Relaxed structures: HfPd6In

One point defect at a time was put into HfPd6In: In-on-Pd antisite (next to 4 In and 8 Pd); In vacancy; Pd-on-Hf antisite. The perfect cell has 32 atoms. Its lattice was held, and the atoms relaxed.

HfPd6In (P4/mmm), relaxed in PBEsol+SOC (our DFT code):
{"group": "P4/mmm", "cell": {"a": 3.966, "c": 7.913}, "sites": [["Hf", "1a", 0, 0, 0], ["In", "1b", 0, 0, 0.5], ["Pd", "1c", 0.5, 0.5, 0], ["Pd", "1d", 0.5, 0.5, 0.5], ["Pd", "4i", 0, 0.5, 0.2456]]}

HfPd6In (P4/mmm), relaxed in SOGGA (VASP):
{"group": "P4/mmm", "cell": {"a": 3.949, "c": 7.882}, "sites": [["Hf", "1a", 0, 0, 0], ["In", "1b", 0, 0, 0.5], ["Pd", "1c", 0.5, 0.5, 0], ["Pd", "1d", 0.5, 0.5, 0.5], ["Pd", "4i", 0, 0.5, 0.2456]]}

HfPd6In (P4/mmm), relaxed in r2SCAN+SOC (our DFT code):
{"group": "P4/mmm", "cell": {"a": 3.991, "c": 7.978}, "sites": [["Hf", "1a", 0, 0, 0], ["In", "1b", 0, 0, 0.5], ["Pd", "1c", 0.5, 0.5, 0], ["Pd", "1d", 0.5, 0.5, 0.5], ["Pd", "4i", 0, 0.5, 0.2451]]}

A neutral In-on-Pd antisite (next to 4 In and 8 Pd) in HfPd6In (P4/mmm), 32-atom cell, relaxed in r2SCAN (our DFT code):
{"group": "I4/mmm", "cell": {"a": 7.985, "c": 15.953}, "sites": [["Hf", "8f", 0.25, 0.25, 0.25], ["In", "2b", 0, 0, 0.5], ["In", "8h", 0.2375, 0.2375, 0], ["Pd", "2a", 0, 0, 0], ["Pd", "4c", 0, 0.5, 0], ["Pd", "4d", 0, 0.5, 0.25], ["Pd", "4e", 0, 0, 0.2528], ["Pd", "16n", 0, 0.2495, 0.1296], ["Pd", "16n", 0, 0.2517, 0.3752]]}

A neutral In-on-Pd antisite (next to 4 In and 8 Pd) in HfPd6In (P4/mmm), 32-atom cell, relaxed in PBEsol (VASP):
{"group": "I4/mmm", "cell": {"a": 7.927, "c": 15.826}, "sites": [["Hf", "8f", 0.25, 0.25, 0.25], ["In", "2b", 0, 0, 0.5], ["In", "8h", 0.2381, 0.2381, 0], ["Pd", "2a", 0, 0, 0], ["Pd", "4c", 0, 0.5, 0], ["Pd", "4d", 0, 0.5, 0.25], ["Pd", "4e", 0, 0, 0.2528], ["Pd", "16n", 0, 0.2494, 0.1296], ["Pd", "16n", 0, 0.252, 0.3749]]}

A neutral In-on-Pd antisite (next to 4 In and 8 Pd) in HfPd6In (P4/mmm), 32-atom cell, relaxed in PBEsol+SOC (our DFT code):
{"group": "I4/mmm", "cell": {"a": 7.931, "c": 15.826}, "sites": [["Hf", "8f", 0.25, 0.25, 0.25], ["In", "2b", 0, 0, 0.5], ["In", "8h", 0.2381, 0.2381, 0], ["Pd", "2a", 0, 0, 0], ["Pd", "4c", 0, 0.5, 0], ["Pd", "4d", 0, 0.5, 0.25], ["Pd", "4e", 0, 0, 0.2527], ["Pd", "16n", 0, 0.2495, 0.1293], ["Pd", "16n", 0, 0.2519, 0.3751]]}

A neutral In-on-Pd antisite (next to 4 In and 8 Pd) in HfPd6In (P4/mmm), 32-atom cell, relaxed in SOGGA (VASP):
{"group": "I4/mmm", "cell": {"a": 7.899, "c": 15.763}, "sites": [["Hf", "8f", 0.25, 0.25, 0.25], ["In", "2b", 0, 0, 0.5], ["In", "8h", 0.2384, 0.2384, 0], ["Pd", "2a", 0, 0, 0], ["Pd", "4c", 0, 0.5, 0], ["Pd", "4d", 0, 0.5, 0.25], ["Pd", "4e", 0, 0, 0.2527], ["Pd", "16n", 0, 0.2494, 0.1293], ["Pd", "16n", 0, 0.252, 0.3751]]}

A neutral In-on-Pd antisite (next to 4 In and 8 Pd) in HfPd6In (P4/mmm), 32-atom cell, relaxed in r2SCAN+SOC (our DFT code):
{"group": "I4/mmm", "cell": {"a": 7.982, "c": 15.957}, "sites": [["Hf", "8f", 0.25, 0.25, 0.25], ["In", "2b", 0, 0, 0.5], ["In", "8h", 0.2375, 0.2375, 0], ["Pd", "2a", 0, 0, 0], ["Pd", "4c", 0, 0.5, 0], ["Pd", "4d", 0, 0.5, 0.25], ["Pd", "4e", 0, 0, 0.2528], ["Pd", "16n", 0, 0.2495, 0.1296], ["Pd", "16n", 0, 0.2517, 0.3752]]}

A neutral In vacancy in HfPd6In (P4/mmm), 32-atom cell, relaxed in r2SCAN (our DFT code):
{"group": "I4/mmm", "cell": {"a": 7.985, "c": 15.953}, "sites": [["Hf", "4d", 0, 0.5, 0.25], ["Hf", "4e", 0, 0, 0.2489], ["In", "2b", 0, 0, 0.5], ["In", "4c", 0, 0.5, 0], ["Pd", "8f", 0.25, 0.25, 0.25], ["Pd", "8h", 0.249, 0.249, 0.5], ["Pd", "16n", 0, 0.2481, 0.1263], ["Pd", "16n", 0, 0.2503, 0.3723]]}

A neutral In vacancy in HfPd6In (P4/mmm), 32-atom cell, relaxed in PBEsol (VASP):
{"group": "I4/mmm", "cell": {"a": 7.927, "c": 15.826}, "sites": [["Hf", "4d", 0, 0.5, 0.25], ["Hf", "4e", 0, 0, 0.2488], ["In", "2b", 0, 0, 0.5], ["In", "4c", 0, 0.5, 0], ["Pd", "8f", 0.25, 0.25, 0.25], ["Pd", "8h", 0.2496, 0.2496, 0], ["Pd", "16n", 0, 0.2474, 0.126], ["Pd", "16n", 0, 0.2504, 0.3725]]}

A neutral In vacancy in HfPd6In (P4/mmm), 32-atom cell, relaxed in PBEsol+SOC (our DFT code):
{"group": "I4/mmm", "cell": {"a": 7.931, "c": 15.826}, "sites": [["Hf", "4d", 0, 0.5, 0.25], ["Hf", "4e", 0, 0, 0.2488], ["In", "2b", 0, 0, 0.5], ["In", "4c", 0, 0.5, 0], ["Pd", "8f", 0.25, 0.25, 0.25], ["Pd", "8h", 0.2498, 0.2498, 0], ["Pd", "16n", 0, 0.2475, 0.1257], ["Pd", "16n", 0, 0.2504, 0.3727]]}

A neutral In vacancy in HfPd6In (P4/mmm), 32-atom cell, relaxed in SOGGA (VASP):
{"group": "I4/mmm", "cell": {"a": 7.899, "c": 15.763}, "sites": [["Hf", "4d", 0, 0.5, 0.25], ["Hf", "4e", 0, 0, 0.249], ["In", "2b", 0, 0, 0.5], ["In", "4c", 0, 0.5, 0], ["Pd", "8f", 0.25, 0.25, 0.25], ["Pd", "8h", 0.2492, 0.2492, 0], ["Pd", "16n", 0, 0.2473, 0.1257], ["Pd", "16n", 0, 0.2505, 0.3728]]}

A neutral In vacancy in HfPd6In (P4/mmm), 32-atom cell, relaxed in r2SCAN+SOC (our DFT code):
{"group": "I4/mmm", "cell": {"a": 7.982, "c": 15.957}, "sites": [["Hf", "4d", 0, 0.5, 0.25], ["Hf", "4e", 0, 0, 0.2489], ["In", "2b", 0, 0, 0.5], ["In", "4c", 0, 0.5, 0], ["Pd", "8f", 0.25, 0.25, 0.25], ["Pd", "8h", 0.249, 0.249, 0.5], ["Pd", "16n", 0, 0.2482, 0.1263], ["Pd", "16n", 0, 0.2503, 0.3724]]}

A neutral Pd-on-Hf antisite in HfPd6In (P4/mmm), 32-atom cell, relaxed in r2SCAN (our DFT code):
{"group": "I4/mmm", "cell": {"a": 7.985, "c": 15.953}, "sites": [["Hf", "2b", 0, 0, 0.5], ["Hf", "4c", 0, 0.5, 0], ["In", "4d", 0, 0.5, 0.25], ["In", "4e", 0, 0, 0.2488], ["Pd", "2a", 0, 0, 0], ["Pd", "8f", 0.25, 0.25, 0.25], ["Pd", "8h", 0.2486, 0.2486, 0.5], ["Pd", "16n", 0, 0.2495, 0.3771], ["Pd", "16n", 0, 0.251, 0.1223]]}

A neutral Pd-on-Hf antisite in HfPd6In (P4/mmm), 32-atom cell, relaxed in PBEsol (VASP):
{"group": "I4/mmm", "cell": {"a": 7.927, "c": 15.826}, "sites": [["Hf", "2b", 0, 0, 0.5], ["Hf", "4c", 0, 0.5, 0], ["In", "4d", 0, 0.5, 0.25], ["In", "4e", 0, 0, 0.249], ["Pd", "2a", 0, 0, 0], ["Pd", "8f", 0.25, 0.25, 0.25], ["Pd", "8h", 0.2488, 0.2488, 0.5], ["Pd", "16n", 0, 0.2497, 0.3772], ["Pd", "16n", 0, 0.2502, 0.122]]}

A neutral Pd-on-Hf antisite in HfPd6In (P4/mmm), 32-atom cell, relaxed in PBEsol+SOC (our DFT code):
{"group": "I4/mmm", "cell": {"a": 7.931, "c": 15.826}, "sites": [["Hf", "2b", 0, 0, 0.5], ["Hf", "4c", 0, 0.5, 0], ["In", "4d", 0, 0.5, 0.25], ["In", "4e", 0, 0, 0.2491], ["Pd", "2a", 0, 0, 0], ["Pd", "8f", 0.25, 0.25, 0.25], ["Pd", "8h", 0.2489, 0.2489, 0.5], ["Pd", "16n", 0, 0.2498, 0.3769], ["Pd", "16n", 0, 0.25, 0.1222]]}

A neutral Pd-on-Hf antisite in HfPd6In (P4/mmm), 32-atom cell, relaxed in SOGGA (VASP):
{"group": "I4/mmm", "cell": {"a": 7.899, "c": 15.763}, "sites": [["Hf", "2b", 0, 0, 0.5], ["Hf", "4c", 0, 0.5, 0], ["In", "4d", 0, 0.5, 0.25], ["In", "4e", 0, 0, 0.2491], ["Pd", "2a", 0, 0, 0], ["Pd", "8f", 0.25, 0.25, 0.25], ["Pd", "8h", 0.2491, 0.2491, 0.5], ["Pd", "16n", 0, 0.2498, 0.377], ["Pd", "16n", 0, 0.2499, 0.1221]]}

A neutral Pd-on-Hf antisite in HfPd6In (P4/mmm), 32-atom cell, relaxed in r2SCAN+SOC (our DFT code):
{"group": "I4/mmm", "cell": {"a": 7.982, "c": 15.957}, "sites": [["Hf", "2b", 0, 0, 0.5], ["Hf", "4c", 0, 0.5, 0], ["In", "4d", 0, 0.5, 0.25], ["In", "4e", 0, 0, 0.2489], ["Pd", "2a", 0, 0, 0], ["Pd", "8f", 0.25, 0.25, 0.25], ["Pd", "8h", 0.2484, 0.2484, 0.5], ["Pd", "16n", 0, 0.2495, 0.3771], ["Pd", "16n", 0, 0.251, 0.1223]]}
